Relaxed structures: HfMoCO

The amount of Nb in HfMoCO was varied, by putting it in place of one Hf atom in cells of 36 and 16 atoms. In each cell the atoms and the lattice relaxed.

Nb substituting for Hf in HfMoCO (P3m1), 11.1% Nb, relaxed in LDA (VASP):
{"group": "R3m", "cell": {"a": 8.818, "c": 17.476}, "sites": [["C", "9b", 0.11, 0.555, 0.2281], ["C", "9b", 0.1101, 0.2202, 0.2278], ["C", "9b", 0.1107, 0.2214, 0.8951], ["Hf", "3a", 0, 0, 0.4727], ["Hf", "3a", 0, 0, 0.8055], ["Hf", "18c", 0.0019, 0.3351, 0.8059], ["Mo", "3a", 0, 0, 0.3016], ["Mo", "3a", 0, 0, 0.6346], ["Mo", "3a", 0, 0, 0.968], ["Mo", "18c", 0.0007, 0.3336, 0.968], ["Nb", "3a", 0, 0, 0.1398], ["O", "9b", 0.1099, 0.5549, 0.72], ["O", "9b", 0.1108, 0.2216, 0.3873], ["O", "9b", 0.1109, 0.2218, 0.7198]]}

Nb substituting for Hf in HfMoCO (P3m1), 25% Nb, relaxed in LDA (VASP):
{"group": "P3m1", "cell": {"a": 5.867, "c": 5.815}, "sites": [["C", "1c", "2/3", "1/3", 0.0196], ["C", "3d", 0.1656, 0.3312, 0.0156], ["Hf", "3d", 0.5001, 0.0001, 0.7509], ["Mo", "1a", 0, 0, 0.2363], ["Mo", "3d", 0.5, 0.0001, 0.2377], ["Nb", "1a", 0, 0, 0.7522], ["O", "1c", "2/3", "1/3", 0.4932], ["O", "3d", 0.1667, 0.3334, 0.4954]]}
